YAlCu2O2Se2 (P4mm)

This crystal was modelled from YScCu2O2Se2 (P4mm) by replacing Sc by Al.

VASP relaxed the cell in r2SCAN, with PBE PAW potentials (O, Al, Cu, Se, Y_sv), a 520 eV cutoff, Gaussian smearing of 0.1 eV. A copy was also relaxed with PBEsol (VASP) and the machine-learned potential MACE-MPA-0.

Computing times, on virtual CPUs of a shared Intel Xeon server
Method | k-points | One run
r2SCAN (VASP) | 10×10×5 | 5.1 min on 2 CPUs
PBEsol (VASP) | 10×10×5 | 3 min on 1 CPU
SCAN+rVV10 (VASP) | 10×10×5 | 9.6 min on 2 CPUs
HSE06 (VASP) | 10×10×6 | 58 min on 16 CPUs
MACE-MPA-0 | n/a | under 1 s on 1 CPU
One run is the wall time to compute the 8-atom cell from scratch, at fixed geometry with those k-points, plus any analysis of its bands, orbitals and charges, which differs between methods. HSE06 (VASP) takes its exact exchange from every second k-point along each axis.

A machine-learned potential finds that this structure, once disturbed, distorts and gains at least 132 meV per atom. The density of states is a broadened average over interpolated bands, and can be 20% or more from the value at the Fermi level itself.

Property | Method and value
Formation energy (eV/atom) | r2SCAN gives −1.720, PBEsol gives −1.592, MACE-MPA-0 gives −1.575
Volume per atom (Å³) | r2SCAN gives 15.27, PBEsol gives 14.78, MACE-MPA-0 gives 16.38
Density of states at E_F (states/eV per atom) | r2SCAN gives 0.05, PBEsol gives 0.09

It has no band gap in r2SCAN, and the states at the Fermi level are mainly Se p and Cu d.

At 0 K, MACE-MPA-0 finds it unstable, with imaginary vibration at the zone centre (down to 32i cm⁻¹).

The crystal is tetragonal (P4mm). Its primitive cell in POSCAR format:
YAlCu2O2Se2
1.0
3.7114 0 0
0 3.7114 0
0 0 8.8679
O Al Cu Se Y
2 1 2 2 1
Direct
0.5 0 0.8525
0 0.5 0.8525
0.5 0.5 0.803
0.5 0 0.3699
0 0.5 0.3699
0 0 0.541
0.5 0.5 0.1633
0 0 0.0066